Relaxed structures: Ca

A uniaxial stress strained pure Ca along [001]. Positive strain is tensile. The atoms and the rest of the lattice relaxed, so that the only stress is the imposed one.

Ca (Fm-3m), -1% uniaxial strain along [001], relaxed in PBE (VASP):
{"group": "I4/mmm", "cell": {"a": 3.926, "c": 5.472}, "sites": [["Ca", "2a", 0, 0, 0]]}

Ca (Fm-3m), -2% uniaxial strain along [001], relaxed in PBE (VASP):
{"group": "I4/mmm", "cell": {"a": 3.943, "c": 5.417}, "sites": [["Ca", "2a", 0, 0, 0]]}

Ca (Fm-3m), -3% uniaxial strain along [001], relaxed in PBE (VASP):
{"group": "I4/mmm", "cell": {"a": 3.962, "c": 5.362}, "sites": [["Ca", "2a", 0, 0, 0]]}

Ca (Fm-3m), -3% uniaxial strain along [001], other dimensions held, relaxed in PBE (VASP):
{"group": "I4/mmm", "cell": {"a": 3.909, "c": 5.362}, "sites": [["Ca", "2a", 0, 0, 0]]}
